Relaxed structures: Ba2Ag

One point defect at a time was put into Ba2Ag: Ag vacancy (site 1 of 2); Ba vacancy (11-fold site); Ba vacancy (4-fold site). The perfect cell has 27 atoms. Its lattice was held, and the atoms relaxed.

Ba2Ag (P31m), relaxed in PBEsol:
{"group": "P31m", "cell": {"a": 9.0, "c": 5.021}, "sites": [["Ag", "1a", 0, 0, 0.9992], ["Ag", "2b", "1/3", "2/3", 0.5009], ["Ba", "3c", 0, 0.4051, 0.9999], ["Ba", "3c", 0, 0.7394, 0.4998]]}

A neutral Ag vacancy (site 1 of 2) in Ba2Ag (P31m), 27-atom cell, relaxed in PBEsol:
{"group": "R3m", "cell": {"a": 15.588, "c": 15.063}, "sites": [["Ag", "3a", 0, 0, 0.3294], ["Ag", "3a", 0, 0, 0.6749], ["Ag", "18c", 0.0008, 0.3351, 0.832], ["Ba", "9b", 0.05, 0.525, 0.6648], ["Ba", "9b", 0.0655, 0.5328, 0.9987], ["Ba", "9b", 0.0685, 0.5342, 0.3373], ["Ba", "9b", 0.1711, 0.0856, 0.1585], ["Ba", "9b", 0.172, 0.086, 0.5021], ["Ba", "9b", 0.1768, 0.0884, 0.8399]]}

A neutral Ba vacancy (11-fold site) in Ba2Ag (P31m), 27-atom cell, relaxed in PBEsol:
26
Lattice="-8.9997 0 -5.0209 4.4999 7.794 -5.0209 4.4999 -7.794 -5.0209" pbc="T T T"
Ba -2.093 0 -12.715
Ag 0.268 0 -10.279
Ba -1.693 -2.839 -10.093
Ba -1.693 2.839 -10.093
Ba 3.602 0 -9.82
Ba -2.935 -5.921 -7.97
Ba -2.935 5.921 -7.97
Ag -4.388 -2.984 -7.719
Ag -4.388 2.984 -7.719
Ag 4.463 -2.536 -7.473
Ag 4.463 2.536 -7.473
Ag 0.115 -4.995 -7.317
Ba 0.839 -1.843 -7.336
Ba 0.839 1.843 -7.336
Ag 0.115 4.995 -7.317
Ba -3.303 0 -6.736
Ba 3.804 0 -5.222
Ba 2.718 -4.595 -5.112
Ba 2.718 4.595 -5.112
Ba -1.873 -3.453 -4.906
Ba -1.873 3.453 -4.906
Ag -0.247 0 -4.834
Ba -2.652 0 -2.601
Ba 1.352 -1.992 -2.45
Ba 1.352 1.992 -2.45
Ag -0.218 0 -0.26

A neutral Ba vacancy (4-fold site) in Ba2Ag (P31m), 27-atom cell, relaxed in PBEsol:
26
Lattice="-8.9997 0 -5.0209 4.4999 7.794 -5.0209 4.4999 -7.794 -5.0209" pbc="T T T"
Ag -0.121 0 -14.864
Ba 1.081 -2.056 -12.46
Ba 1.081 2.056 -12.46
Ba 4.268 0 -10.602
Ag -0.122 0 -10.096
Ba -1.902 -3.224 -10.002
Ba -1.902 3.224 -10.002
Ba 1.36 -1.935 -7.772
Ba 1.36 1.935 -7.772
Ag -0.089 -4.97 -7.574
Ba -2.306 0 -7.621
Ag -0.089 4.97 -7.574
Ag 4.575 -2.73 -7.526
Ag 4.575 2.73 -7.526
Ag -4.587 -2.514 -7.446
Ba 6.534 0 -7.418
Ag -4.587 2.514 -7.446
Ag 0.171 0 -5.187
Ba 2.564 -4.575 -5.029
Ba -1.761 -2.935 -4.972
Ba -1.761 2.935 -4.972
Ba 2.564 4.575 -5.029
Ba 3.57 0 -4.933
Ba -5.144 0 -4.801
Ba 1.009 -1.87 -2.364
Ba 1.009 1.87 -2.364
